Relaxed structures: Sc2BC2

In Sc2BC2, every C atom was replaced by Si or Ge. Each began in the structure of Sc2BC2, and the atoms and the lattice relaxed within its symmetry.

Sc2BC2 (I4/mmm), relaxed in PBE (VASP):
{"group": "I4/mmm", "cell": {"a": 3.34, "c": 10.688}, "sites": [["B", "2a", 0, 0, 0], ["C", "4e", 0, 0, 0.1388], ["Sc", "4e", 0, 0, 0.3477]]}

Sc2BC2 (I4/mmm), relaxed in WC (Quantum ESPRESSO):
{"group": "I4/mmm", "cell": {"a": 3.301, "c": 10.608}, "sites": [["B", "2a", 0, 0, 0], ["C", "4e", 0, 0, 0.1397], ["Sc", "4e", 0, 0, 0.3484]]}

Sc2BC2 (I4/mmm), relaxed in revTPSS (VASP):
{"group": "I4/mmm", "cell": {"a": 3.326, "c": 10.671}, "sites": [["B", "2a", 0, 0, 0], ["C", "4e", 0, 0, 0.1391], ["Sc", "4e", 0, 0, 0.3488]]}

Sc2BGe2 (I4/mmm), unstable to distortion according to a learned potential, relaxed in WC (Quantum ESPRESSO):
{"group": "I4/mmm", "cell": {"a": 3.805, "c": 12.548}, "sites": [["B", "2a", 0, 0, 0], ["Ge", "4e", 0, 0, 0.1563], ["Sc", "4e", 0, 0, 0.3671]]}

Sc2BGe2 (I4/mmm), unstable to distortion according to a learned potential, relaxed in revTPSS (VASP):
{"group": "I4/mmm", "cell": {"a": 3.819, "c": 12.628}, "sites": [["B", "2a", 0, 0, 0], ["Ge", "4e", 0, 0, 0.1572], ["Sc", "4e", 0, 0, 0.3686]]}

Sc2BGe2 (I4/mmm), unstable to distortion according to a learned potential, relaxed in PBEsol (SIESTA):
{"group": "I4/mmm", "cell": {"a": 3.809, "c": 12.628}, "sites": [["B", "2a", 0, 0, 0], ["Ge", "4e", 0, 0, 0.1569], ["Sc", "4e", 0, 0, 0.3676]]}
